Computed properties of Zr6CrSb2 (P-62m)

The starting structure is a calculated one from the Alexandria database (agm002145632).

r2SCAN: meta-GGA DFT (our DFT code), gave the structure
HSE06: hybrid DFT (our DFT code), relaxed for itself
PBEsol: plane-wave DFT (our DFT code), relaxed for itself
PET-OMat-S: machine-learned potential, relaxed for itself

Computing times, on virtual CPUs of a shared AMD EPYC server
Method | k-points | One run
r2SCAN (our DFT code) | 5×5×10 | 70 s on 1 CPU
r2SCAN (VASP) | 5×5×10 | not given
PBEsol (our DFT code) | 5×5×10 | 38 s on 1 CPU
MVS (VASP) | 5×5×10 | not given
r2SCAN (our DFT code, second run) | 5×5×10 | 46 s on 1 CPU
HSE06 (our DFT code) | 5×5×10 | 55 s on 8 CPUs
HISS (our DFT code) | 5×5×10 | 48 s on 8 CPUs
PET-OMat-S | n/a | under 1 s on 1 CPU
PBEsol+DMFT (w2dynamics) | 10×6×6 | not given
One run is the wall time to compute the 9-atom cell from scratch, at fixed geometry with those k-points, plus any analysis of its bands, orbitals and charges, which differs between methods. DMFT's k-points and times are for primitive cells, which can have fewer atoms, and one run covers its bands and all the iterations of its loop.

The properties listed below are for a state with no moment on Cr. HSE06 tends to make a metal's bands too wide and its moments too large, so a GGA is often nearer to measurement. The density of states is a broadened average over interpolated bands, and can be 20% or more from the value at the Fermi level itself. The k-mesh alone can make changes of about 3% in the density of states, so its trend here is hardly resolved.

data_Zr6CrSb2
_symmetry_space_group_name_H-M 'P-62m'
_symmetry_Int_Tables_number 189
_cell_length_a 7.787
_cell_length_b 7.787
_cell_length_c 3.691
_cell_angle_alpha 90
_cell_angle_beta 90
_cell_angle_gamma 120
loop_
_atom_site_label
_atom_site_fract_x
_atom_site_fract_y
_atom_site_fract_z
Cr1 0 0 0
Zr1 0 0.5992 0
Zr2 0 0.2396 0.5
Sb1 0.3333 0.6667 0.5

At 0 K, PBEsol finds no imaginary vibration at the zone centre.

Formation energy (eV/atom): r2SCAN gives −0.460, HSE06 gives −0.395, PBEsol gives −0.476, PET-OMat-S gives −0.433
Volume per atom (Å³): r2SCAN gives 21.54, HSE06 gives 21.32, PBEsol gives 20.79, PET-OMat-S gives 21.63
Bulk modulus (GPa): PBEsol gives 120, PET-OMat-S gives 103
Density of states at E_F (states/eV per atom): r2SCAN gives 0.85, HSE06 gives 0.46, PBEsol gives 0.90
Shear modulus (GPa): PBEsol gives 51, PET-OMat-S gives 46
Debye temperature from elasticity (K): PBEsol gives 316, PET-OMat-S gives 303
Highest phonon at Γ (cm⁻¹): PBEsol gives 216, PET-OMat-S gives 221

It has no band gap in r2SCAN, and the states at the Fermi level are mainly Zr d and Cr d. It has none in HSE06 or HISS either. Dynamical mean-field theory (PBEsol+DMFT in w2dynamics; U = 4.5 eV and J = 0.7 eV on Cr d; a static U of 2 eV on Sb p) describes the paramagnet at 600 K. Such results depend on U and J, and some true Mott insulators stay metals. The paramagnet is a Fermi liquid. It has a mass enhancement of 1.1 and no large unscreened d moment.